Relaxed structures: NaPt2

In NaPt2, every Na atom was replaced by Li, Mg, Cd or In. Each began in the structure of NaPt2, and the atoms and the lattice relaxed within its symmetry.

LiPt2 (Fd-3m), relaxed in PBE (VASP):
{"group": "Fd-3m", "origin": 2, "cell": {"a": 7.433}, "sites": [["Li", "8a", 0.125, 0.125, 0.125], ["Pt", "16d", 0, 0, 0.5]]}

CdPt2 (Fd-3m), unstable to distortion according to a learned potential, relaxed in PBE (VASP):
{"group": "Fd-3m", "origin": 2, "cell": {"a": 7.574}, "sites": [["Cd", "8a", 0.125, 0.125, 0.125], ["Pt", "16d", 0, 0, 0.5]]}

InPt2 (Fd-3m), unstable to distortion according to a learned potential, relaxed in PBE (VASP):
{"group": "Fd-3m", "origin": 2, "cell": {"a": 7.634}, "sites": [["In", "8a", 0.125, 0.125, 0.125], ["Pt", "16d", 0, 0, 0.5]]}

MgPt2 (Fd-3m), held on the lattice of NaPt2, relaxed in PBE (VASP):
{"group": "Fd-3m", "origin": 2, "cell": {"a": 7.577}, "sites": [["Mg", "8a", 0.125, 0.125, 0.125], ["Pt", "16d", 0, 0, 0.5]]}
